Crystal record: Hf2ZrNbO8 (R3m)

Hf2ZrNbO8 was modelled from Hf2ZrTiO8 (R3m; itself made from ZrO2 by substitution) by replacing Ti by Nb.

How was it computed?
PBEsol: plane-wave DFT (VASP), gave the structure
SevenNet-0: machine-learned potential, relaxed for itself

Computing times, on virtual CPUs of a shared server
Method | k-points | One run
PBEsol (VASP) | 11×11×11 | 2.8 min on 12 CPUs
SevenNet-0 | n/a | under 1 s on 1 CPU
One run is the wall time to compute the 12-atom cell from scratch, at fixed geometry with those k-points, plus any analysis of its bands, orbitals and charges, which differs between methods.

A machine-learned potential finds that this structure, once disturbed, distorts and gains at least 25 meV per atom.

Where are the atoms?
The crystal is trigonal, R3m (No. 160, hexagonal axes), with a = 3.544 Å, c = 34.796 Å. Its sites are O 3a (0, 0, 0.6870), 3a (0, 0, 0.0619), 3a (0, 0, 0.4370), 3a (0, 0, 0.8122), 3a (0, 0, 0.1889), 3a (0, 0, 0.5644), 3a (0, 0, 0.9367), 3a (0, 0, 0.3120); Nb 3a (0, 0, 0.2503); Zr 3a (0, 0, 0.5006); Hf 3a (0, 0, 0.9994), 3a (0, 0, 0.7495).

What does the calculation predict?
Property | PBEsol | SevenNet-0
Formation energy (eV/atom) | −3.291 | −3.157
Volume per atom (Å³) | 10.51 | 10.93
Bulk modulus (GPa) | n/a | 235

It has no band gap in PBEsol, and the states at the Fermi level are mainly Nb d.

What is known of its stability?
At 0 K, SevenNet-0 finds it unstable, with imaginary vibration in a supercell of 48 atoms (down to 158i cm⁻¹).